Computed properties of LiAgSb2 (P4/nmm)

This crystal was modelled from LaAgSb2 (P4/nmm) by replacing La by Li.

The geometry is from PBEsol (VASP, 520 eV cutoff) under symmetry constraints. Values from the machine-learned potential PET-OMAD-S follow a separate relaxation.

Computing times, on virtual CPUs of a shared server
Method | k-points | One run
PBEsol (VASP) | 9×9×4 | 2.2 min on 1 CPU
LAK (VASP) | 9×9×4 | 5.9 min on 1 CPU
PET-OMAD-S | n/a | under 1 s on 1 CPU
One run is the wall time to compute the 8-atom cell from scratch, at fixed geometry with those k-points, plus any analysis of its bands, orbitals and charges, which differs between methods.

A machine-learned potential finds that this structure, once disturbed, distorts and gains at least 43 meV per atom. The density of states is a broadened average over interpolated bands, and can be 20% or more from the value at the Fermi level itself.

Formation energy (eV/atom): PBEsol gives −0.163, PET-OMAD-S gives −0.167
Volume per atom (Å³): PBEsol gives 21.40, PET-OMAD-S gives 21.23
Density of states at E_F (states/eV per atom): PBEsol gives 0.42
Highest phonon at Γ (cm⁻¹): PBEsol gives 226, PET-OMAD-S gives 214

It has no band gap in PBEsol, and the states at the Fermi level are mainly Sb p. With 12×12×5 k-points in place of 9×9×4, PBEsol gives a density of states at E_F of 0.48 states/eV per atom.

At 0 K, PBEsol finds it unstable, with imaginary vibration at the zone centre (down to 47i cm⁻¹).

The crystal is tetragonal (P4/nmm). Its primitive cell in POSCAR format:
LiAgSb2
1.0
4.3476 0 0
0 4.3476 0
0 0 9.0577
Ag Sb Li
2 4 2
Direct
0 0 0
0.5 0.5 0
0 0.5 0.7975
0.5 0 0.2025
0 0 0.5
0.5 0.5 0.5
0 0.5 0.2244
0.5 0 0.7756